Crystal record: Mn2IrCo (C2/m)

The starting structure is that of IrMn (R-3m), with half of the Ir replaced by Co in one ordered arrangement.

Method
We optimised the atoms and lattice with plane-wave PBEsol in VASP, keeping the symmetry. We then ran all-electron LDA (VWN) (FLEUR) on the result. For comparison we relaxed it with the machine-learned potential PET-OMat-S.

Computing times, on virtual CPUs of a shared Intel Xeon server
Method | k-points | One run
PBEsol (VASP) | 14×14×8 | not given
LDA (VWN) (FLEUR) | 14×14×8 | 36 min on 6 CPUs
PET-OMat-S | n/a | under 1 s on 1 CPU
One run is the wall time to compute the 4-atom cell from scratch, at fixed geometry with those k-points, plus any analysis of its bands, orbitals and charges, which differs between methods.

The formation energy's elemental references include antiferromagnetic fcc Mn. Bulk Mn2IrCo was computed with parallel spins. At its relaxed geometry under PBEsol, the lower of two antiparallel starts ends about 80 meV per magnetic atom lower, so the moment, gap and stability given are not the ground state's. The k-mesh alone can make changes of about 3% in the density of states, so its trend here is hardly resolved.

Structure
The crystal is monoclinic (C2/m). Its primitive cell in POSCAR format:
Mn2IrCo
1.0
-4.3481 0.0001 0.0004
-3.5945 -2.4466 0.0004
0.7411 0.2283 4.2443
Mn Co Ir
2 1 1
Direct
0.2517 0.2517 0.7691
0.7483 0.7483 0.2309
0 0 0
0.5 0.5 0.5

Properties
Method | Formation energy (eV/atom) | Spin moment per atom (μB) | Volume per atom (Å³) | Bulk modulus (GPa)
PBEsol | −0.027 | 0.23 | 11.29 | n/a
PET-OMat-S | −0.034 | n/a | 11.73 | 124
LDA (VWN) | n/a | 0.00 | n/a | n/a

It has no band gap in PBEsol, and the states at the Fermi level are mainly Mn d and Co d. With 19×19×11 k-points in place of 14×14×8, PBEsol gives a spin moment per atom of 0.19 μB.

Stability
At 0 K, PET-OMat-S finds no imaginary vibration in a supercell of 32 atoms.